Trigonal SnSi8C from first principles

The starting structure is that of Si (Fd-3m), with 1/10 of the Si replaced by Sn and 1/10 of the Si replaced by C in one ordered arrangement.

How was it computed?
We optimised the atoms and lattice with plane-wave r2SCAN in VASP, keeping the symmetry. For comparison we relaxed it with the machine-learned potential MACE-MPA-0.

Computing times, on virtual CPUs of a shared Intel Xeon server
Method | k-points | One run
r2SCAN (VASP) | 10×10×10 | 4.2 min on 6 CPUs
revTPSS (VASP) | 10×10×10 | 11 min on 2 CPUs
MACE-MPA-0 | n/a | under 1 s on 1 CPU
One run is the wall time to compute the 10-atom cell from scratch, at fixed geometry with those k-points, plus any analysis of its bands, orbitals and charges, which differs between methods.

A machine-learned potential finds that this structure, once disturbed, distorts and gains at least 73 meV per atom. The formation energy's elemental references include diamond-cubic C. The density of states is a broadened average over interpolated bands, and can be 20% or more from the value at the Fermi level itself.

Where are the atoms?
The crystal is trigonal (R3m). Its primitive cell in POSCAR format:
SnSi8C
1.0
1.8942 3.2808 0
-1.8942 3.2808 0
0 -2.1872 15.6292
C Si Sn
1 8 1
Direct
0.5022 0.5022 0.5065
0.0485 0.0485 0.1456
0.6981 0.6981 0.0944
0.462 0.462 0.3859
0.8467 0.8467 0.5401
0.2471 0.2471 0.7414
0.8967 0.8967 0.6901
0.6479 0.6479 0.9437
0.2974 0.2974 0.8921
0.1034 0.1034 0.3103

What does the calculation predict?
Property | r2SCAN | MACE-MPA-0
Formation energy (eV/atom) | 0.296 | 0.253
Volume per atom (Å³) | 19.43 | 19.79
Bulk modulus (GPa) | n/a | 81
Density of states at E_F (states/eV per atom) | 0.09 | n/a

It has no band gap in r2SCAN. With 13×13×13 k-points in place of 10×10×10, r2SCAN gives a density of states at E_F of 0.14 states/eV per atom.

What is known of its stability?
At 0 K, MACE-MPA-0 finds no imaginary vibration in a supercell of 40 atoms. In r2SCAN it is unstable against its elements.